Relaxed structures: TiAlN

In TiAlN, every Ti atom was replaced by Zr, Nb or Hf. Each began in the structure of TiAlN, and the atoms and the lattice relaxed within its symmetry.

TiAlN (P31m), unstable to distortion according to a learned potential, relaxed in PBE (VASP):
{"group": "P31m", "cell": {"a": 5.072, "c": 4.752}, "sites": [["Al", "3c", 0, 0.6553, 0.2424], ["N", "1a", 0, 0, 0.0454], ["N", "2b", "1/3", "2/3", 0.4813], ["Ti", "3c", 0, 0.3303, 0.755]]}

ZrAlN (P31m), held on the lattice of TiAlN, relaxed in PBE (VASP):
{"group": "P31m", "cell": {"a": 5.071, "c": 4.752}, "sites": [["Al", "3c", 0, 0.6446, 0.2394], ["N", "1a", 0, 0, 0.1005], ["N", "2b", "1/3", "2/3", 0.4522], ["Zr", "3c", 0, 0.3305, 0.759]]}
